Relaxed structures: InAl5P5Sb

In InAl5P5Sb, one P atom in 15 (site 2 of 5) was replaced by S, Ge or As. All runs used one cell of 36 atoms, in which the atoms and the lattice relaxed.

S substituting for P (site 2 of 5) in InAl5P5Sb (Cm), 1 in 15, relaxed in r2SCAN (VASP):
36
Lattice="-6.6375 -5.9958 -0.0105 -6.6375 5.9958 -0.0105 4.8112 0 -10.1759" pbc="T T T"
P -2.249 -3.986 -8.932
P -2.249 -0.012 -8.932
P -2.248 3.997 -8.93
In -4.759 0.108 -8.575
In 1.878 1.891 -8.565
In -4.787 3.997 -8.508
S -5.501 -1.999 -7.179
P 1.14 -0.002 -7.126
P -5.498 2.001 -7.137
Al -1.198 -0.001 -6.768
Al -7.836 2 -6.779
Al -1.227 3.997 -6.77
P -1.83 -1.999 -5.581
P -8.422 -0.006 -5.579
P -1.784 2.004 -5.568
Al -4.163 -1.999 -5.251
Al -10.767 -0.016 -5.264
Al -4.13 2.015 -5.254
Sb -4.888 -4.007 -3.819
Sb -4.888 0.01 -3.819
Sb -4.904 3.997 -3.803
Al -0.864 -1.999 -3.352
Al -7.479 0.003 -3.353
Al -0.841 1.996 -3.342
P -7.898 -1.999 -2.068
P -1.267 0 -2.054
P -7.904 1.999 -2.065
Al -10.21 -1.999 -1.583
Al -3.576 -0.008 -1.564
Al -10.213 2.007 -1.575
P -4.26 -1.999 -0.48
P -10.914 -0.009 -0.503
P -4.277 2.007 -0.493
Al -6.587 -1.999 -0.036
Al -13.242 -0.001 -0.034
Al -6.605 2 -0.024

S substituting for P (site 2 of 5) in InAl5P5Sb (Cm), 1 in 15, relaxed in PBEsol (VASP):
36
Lattice="-6.6255 -5.9904 -0.0127 -6.6255 5.9904 -0.0127 4.7991 0 -10.1539" pbc="T T T"
P -2.253 -3.981 -8.915
P -2.253 -0.012 -8.915
P -2.252 3.994 -8.914
In -4.756 0.107 -8.558
In 1.869 1.889 -8.546
In -4.779 3.994 -8.492
S -5.489 -1.997 -7.183
P 1.138 -0.005 -7.115
P -5.488 2.002 -7.127
Al -7.847 -1.997 -6.773
Al -1.199 -0.002 -6.756
Al -7.825 1.999 -6.768
P -1.826 -1.997 -5.573
P -8.398 -0.006 -5.572
P -1.773 2.003 -5.559
Al -10.742 -0.02 -5.258
Al -4.16 -1.997 -5.248
Al -4.116 2.017 -5.245
Sb -4.882 -4.006 -3.812
Sb -4.882 0.013 -3.812
Sb -4.904 3.994 -3.794
Al -0.875 -1.997 -3.346
Al -7.471 0.004 -3.347
Al -0.846 1.993 -3.334
P -7.88 -1.997 -2.067
P -1.262 -0.001 -2.05
P -7.887 1.998 -2.063
Al -10.19 -1.997 -1.581
Al -3.569 -0.009 -1.558
Al -10.194 2.005 -1.571
P -4.251 -1.997 -0.474
P -10.896 -0.009 -0.504
P -4.27 2.005 -0.491
Al -6.578 -1.997 -0.036
Al -13.223 0 -0.036
Al -6.597 1.997 -0.024

Ge substituting for P (site 2 of 5) in InAl5P5Sb (Cm), 1 in 15, spin-polarized, relaxed in r2SCAN (VASP):
36
Lattice="-6.697 -5.9415 0.0187 -6.697 5.9415 0.0187 4.8994 0 -10.3083" pbc="T T T"
P -2.223 -3.971 -9.038
P -2.223 0.01 -9.038
P -2.284 3.961 -9.038
In -4.762 -3.918 -8.603
In -4.762 -0.043 -8.603
In -4.807 3.961 -8.598
P 1.185 0.014 -7.252
P -5.512 1.966 -7.234
Ge -5.56 -1.981 -7.143
Al -1.159 0.011 -6.864
Al -7.856 1.969 -6.846
Al -1.257 3.961 -6.845
P -1.728 -1.981 -5.608
P -8.547 0.019 -5.591
P -1.85 1.962 -5.61
Al 2.509 0.03 -5.352
Al -4.057 -1.981 -5.307
Al -4.188 1.951 -5.333
Sb -4.938 -3.943 -3.798
Sb -4.938 -0.018 -3.798
Sb -4.904 3.961 -3.821
Al -0.808 -1.981 -3.376
Al -7.556 -0.007 -3.375
Al -0.859 1.987 -3.394
P -1.266 0.002 -2.069
P -7.962 1.978 -2.05
P -7.969 -1.981 -2.045
Al -3.588 0.003 -1.558
Al -10.284 -1.981 -1.543
Al -10.285 1.977 -1.539
P -4.301 -1.981 -0.477
P -10.991 0.001 -0.462
P -4.294 1.98 -0.481
Al -6.638 -1.981 0.003
Al -13.33 -0.004 0.021
Al -6.633 1.984 0.002

Ge substituting for P (site 2 of 5) in InAl5P5Sb (Cm), 1 in 15, spin-polarized, relaxed in PBEsol (VASP):
36
Lattice="-6.6899 -5.9288 0.02 -6.6899 5.9288 0.02 4.8962 0 -10.295" pbc="T T T"
P -2.225 -3.962 -9.024
P -2.225 0.009 -9.024
P -2.289 3.953 -9.023
In -4.753 -3.903 -8.592
In -4.753 -0.05 -8.592
In -4.802 3.953 -8.584
P 1.187 0.02 -7.255
P -5.503 1.956 -7.236
Ge -5.558 -1.976 -7.128
Al -1.155 0.014 -6.859
Al -7.844 1.963 -6.839
Al -1.264 3.953 -6.834
P -1.707 -1.976 -5.602
P -8.537 0.021 -5.583
P -1.847 1.956 -5.602
Al -4.186 -5.893 -5.328
Al -4.035 -1.976 -5.304
Al -4.186 1.94 -5.328
Sb -4.936 -3.926 -3.787
Sb -4.936 -0.026 -3.787
Sb -4.896 3.953 -3.814
Al -0.806 -1.976 -3.369
Al -7.554 -0.009 -3.37
Al -0.864 1.985 -3.39
P -1.259 0.003 -2.065
P -7.957 -1.976 -2.037
P -7.949 1.973 -2.045
Al -3.58 0.004 -1.552
Al -10.269 -1.976 -1.536
Al -10.27 1.972 -1.533
P -4.296 -1.976 -0.471
P -10.98 0 -0.454
P -4.29 1.976 -0.474
Al -6.631 -1.976 0.005
Al -13.318 -0.004 0.025
Al -6.628 1.98 0.005

As substituting for P (site 2 of 5) in InAl5P5Sb (Cm), 1 in 15, relaxed in r2SCAN (VASP):
36
Lattice="-6.653 -6.004 0.0009 -6.653 6.004 0.0009 4.8399 0 -10.2568" pbc="T T T"
P -2.239 -4.007 -9.006
P -2.239 0.005 -9.006
P -2.272 4.003 -9.007
In -4.771 -4.04 -8.592
In -4.771 0.037 -8.592
In -4.804 4.003 -8.568
As -5.493 -2.001 -7.199
P 1.161 -0.005 -7.209
P -5.493 2.007 -7.208
Al -1.181 0.003 -6.83
Al -7.834 1.998 -6.829
Al -1.248 4.003 -6.821
P -1.78 -2.001 -5.6
P -8.476 0.008 -5.6
P -1.823 1.994 -5.601
Al 2.484 0.006 -5.291
Al -4.169 1.995 -5.29
Al -4.113 -2.001 -5.239
Sb -4.896 -4.006 -3.818
Sb -4.896 0.003 -3.818
Sb -4.88 4.003 -3.827
Al -0.82 -2.001 -3.372
Al -7.494 -0.002 -3.376
Al -0.841 2.003 -3.377
P -7.915 -2.001 -2.066
P -1.262 0 -2.068
P -7.915 2.001 -2.067
Al -10.23 -2.001 -1.571
Al -3.582 0.002 -1.574
Al -10.235 2 -1.573
P -4.269 -2.001 -0.487
P -10.918 0.001 -0.491
P -4.265 2.001 -0.491
Al -6.602 -2.001 -0.017
Al -13.252 -0.002 -0.015
Al -6.599 2.003 -0.016

As substituting for P (site 2 of 5) in InAl5P5Sb (Cm), 1 in 15, relaxed in PBEsol (VASP):
36
Lattice="-6.6427 -5.9977 0.0004 -6.6427 5.9977 0.0004 4.8316 0 -10.2401" pbc="T T T"
P -2.241 -4.003 -8.992
P -2.241 0.005 -8.992
P -2.275 3.998 -8.993
In -4.762 -4.036 -8.581
In -4.762 0.037 -8.581
In -4.797 3.998 -8.556
As -5.484 -1.999 -7.192
P 1.16 -0.005 -7.206
P -5.483 2.004 -7.206
Al -1.179 0.004 -6.821
Al -7.822 1.995 -6.82
Al -1.252 3.998 -6.81
P -1.768 -1.999 -5.593
P -8.459 0.009 -5.593
P -1.816 1.99 -5.593
Al 2.48 0.008 -5.285
Al -4.162 1.992 -5.285
Al -4.101 -1.999 -5.228
Sb -4.893 -4.002 -3.81
Sb -4.893 0.003 -3.81
Sb -4.873 3.998 -3.82
Al -0.822 -1.999 -3.365
Al -7.489 -0.002 -3.371
Al -0.847 2.002 -3.371
P -7.9 -1.999 -2.063
P -1.257 0 -2.064
P -7.9 1.999 -2.064
Al -10.212 -1.999 -1.566
Al -3.575 0.002 -1.568
Al -10.218 1.997 -1.568
P -4.262 -1.999 -0.484
P -10.901 0 -0.487
P -4.258 1.999 -0.487
Al -6.594 -1.999 -0.016
Al -13.234 -0.002 -0.014
Al -6.591 2.001 -0.015
